Relaxed structures: SnGeSi2O8

Hydrostatic pressure was applied to SnGeSi2O8. The atoms and the lattice relaxed at each pressure.

SnGeSi2O8 (Imm2), unstable to distortion according to a learned potential, relaxed in TPSS (VASP):
{"group": "Imm2", "cell": {"a": 6.174, "b": 6.337, "c": 5.781}, "sites": [["Ge", "2b", 0, 0.5, 0.7474], ["O", "4c", 0.1962, 0, 0.2203], ["O", "4c", 0.1996, 0, 0.7788], ["O", "4d", 0, 0.3117, 0.0122], ["O", "4d", 0, 0.3174, 0.4869], ["Si", "2a", 0, 0, 0.0004], ["Si", "2b", 0, 0.5, 0.2552], ["Sn", "2a", 0, 0, 0.5005]]}

SnGeSi2O8 (Imm2), at 5 GPa, relaxed in PBEsol (GPAW):
{"group": "Imm2", "cell": {"a": 6.129, "b": 6.264, "c": 5.742}, "sites": [["Ge", "2b", 0, 0.5, 0.7482], ["O", "4c", 0.1963, 0, 0.2226], ["O", "4c", 0.2002, 0, 0.7766], ["O", "4d", 0, 0.3098, 0.0113], ["O", "4d", 0, 0.3159, 0.4877], ["Si", "2a", 0, 0, 0.0001], ["Si", "2b", 0, 0.5, 0.2545], ["Sn", "2a", 0, 0, 0.5008]]}

SnGeSi2O8 (Imm2), at 5 GPa, relaxed in TPSS (VASP):
{"group": "Imm2", "cell": {"a": 6.123, "b": 6.28, "c": 5.762}, "sites": [["Ge", "2b", 0, 0.5, 0.7477], ["O", "4c", 0.1969, 0, 0.2204], ["O", "4c", 0.2005, 0, 0.7786], ["O", "4d", 0, 0.3105, 0.0121], ["O", "4d", 0, 0.317, 0.487], ["Si", "2a", 0, 0, 0.0003], ["Si", "2b", 0, 0.5, 0.2551], ["Sn", "2a", 0, 0, 0.5007]]}

SnGeSi2O8 (Imm2), at 10 GPa, relaxed in PBEsol (GPAW):
{"group": "Imm2", "cell": {"a": 6.085, "b": 6.215, "c": 5.724}, "sites": [["Ge", "2b", 0, 0.5, 0.7484], ["O", "4c", 0.1967, 0, 0.2227], ["O", "4c", 0.2009, 0, 0.7765], ["O", "4d", 0, 0.3089, 0.0112], ["O", "4d", 0, 0.3156, 0.4877], ["Si", "2a", 0, 0, 0.0001], ["Si", "2b", 0, 0.5, 0.2543], ["Sn", "2a", 0, 0, 0.5009]]}

SnGeSi2O8 (Imm2), at 10 GPa, relaxed in TPSS (VASP):
{"group": "Imm2", "cell": {"a": 6.079, "b": 6.231, "c": 5.743}, "sites": [["Ge", "2b", 0, 0.5, 0.748], ["O", "4c", 0.1974, 0, 0.2204], ["O", "4c", 0.2013, 0, 0.7785], ["O", "4d", 0, 0.3095, 0.0119], ["O", "4d", 0, 0.3167, 0.4871], ["Si", "2a", 0, 0, 0.0003], ["Si", "2b", 0, 0.5, 0.255], ["Sn", "2a", 0, 0, 0.5008]]}

SnGeSi2O8 (Imm2), at 15 GPa, relaxed in PBEsol (GPAW):
{"group": "Imm2", "cell": {"a": 6.046, "b": 6.172, "c": 5.705}, "sites": [["Ge", "2b", 0, 0.5, 0.7487], ["O", "4c", 0.197, 0, 0.2227], ["O", "4c", 0.2015, 0, 0.7765], ["O", "4d", 0, 0.3081, 0.0111], ["O", "4d", 0, 0.3154, 0.4878], ["Si", "2a", 0, 0, 0], ["Si", "2b", 0, 0.5, 0.2542], ["Sn", "2a", 0, 0, 0.501]]}

SnGeSi2O8 (Imm2), at 15 GPa, relaxed in TPSS (VASP):
{"group": "Imm2", "cell": {"a": 6.039, "b": 6.187, "c": 5.724}, "sites": [["Ge", "2b", 0, 0.5, 0.7482], ["O", "4c", 0.1978, 0, 0.2205], ["O", "4c", 0.2019, 0, 0.7785], ["O", "4d", 0, 0.3087, 0.0118], ["O", "4d", 0, 0.3166, 0.4872], ["Si", "2a", 0, 0, 0.0002], ["Si", "2b", 0, 0.5, 0.2548], ["Sn", "2a", 0, 0, 0.5009]]}
